Relaxed structures: CuI

Hydrostatic pressure was applied to CuI. The atoms and the lattice relaxed at each pressure.

CuI (F-43m), at 2 GPa, relaxed in PBE (VASP):
{"group": "F-43m", "cell": {"a": 5.988}, "sites": [["Cu", "4d", 0.25, 0.25, 0.75], ["I", "4a", 0, 0, 0]]}

CuI (F-43m), at 4 GPa, relaxed in PBE (VASP):
{"group": "F-43m", "cell": {"a": 5.915}, "sites": [["Cu", "4d", 0.25, 0.25, 0.75], ["I", "4a", 0, 0, 0]]}

CuI (F-43m), at 8 GPa, relaxed in PBE (VASP):
{"group": "F-43m", "cell": {"a": 5.799}, "sites": [["Cu", "4c", 0.25, 0.25, 0.25], ["I", "4a", 0, 0, 0]]}
